Relaxed structures: Fe3Si

The amount of Cu in Fe3Si was varied, by putting it in place of one Si atom in cells of 32 and 16 atoms. In each cell the atoms and the lattice relaxed.

Fe3Si (Fm-3m), spin-polarized, relaxed in HSE03 (doubtful):
{"group": "Fm-3m", "cell": {"a": 5.741}, "sites": [["Fe", "4a", 0, 0, 0], ["Fe", "8c", 0.25, 0.25, 0.25], ["Si", "4b", 0, 0, 0.5]]}

Cu substituting for Si in Fe3Si (Fm-3m), 12.5% Cu, spin-polarized, relaxed in PBEsol:
{"group": "Fm-3m", "cell": {"a": 11.078}, "sites": [["Cu", "4b", 0, 0, 0.5], ["Fe", "8c", 0.25, 0.25, 0.25], ["Fe", "24e", 0, 0, 0.2525], ["Fe", "32f", 0.1248, 0.1248, 0.1248], ["Fe", "32f", 0.1268, 0.1268, 0.3732], ["Si", "4a", 0, 0, 0], ["Si", "24d", 0, 0.25, 0.25]]}

Cu substituting for Si in Fe3Si (Fm-3m), 25% Cu, spin-polarized, relaxed in PBEsol:
{"group": "Pm-3m", "cell": {"a": 5.555}, "sites": [["Cu", "1b", 0.5, 0.5, 0.5], ["Fe", "1a", 0, 0, 0], ["Fe", "3c", 0, 0.5, 0.5], ["Fe", "8g", 0.2467, 0.2467, 0.2467], ["Si", "3d", 0, 0, 0.5]]}

Cu substituting for Si in Fe3Si (Fm-3m), 25% Cu, spin-polarized, relaxed in HSE03 (doubtful):
{"group": "Pm-3m", "cell": {"a": 5.796}, "sites": [["Cu", "1b", 0.5, 0.5, 0.5], ["Fe", "1a", 0, 0, 0], ["Fe", "3c", 0, 0.5, 0.5], ["Fe", "8g", 0.2484, 0.2484, 0.2484], ["Si", "3d", 0, 0, 0.5]]}

Cu substituting for Si in Fe3Si (Fm-3m), 25% Cu, spin-polarized, relaxed in HSE06 (doubtful):
{"group": "Pm-3m", "cell": {"a": 5.797}, "sites": [["Cu", "1b", 0.5, 0.5, 0.5], ["Fe", "1a", 0, 0, 0], ["Fe", "3c", 0, 0.5, 0.5], ["Fe", "8g", 0.2485, 0.2485, 0.2485], ["Si", "3d", 0, 0, 0.5]]}
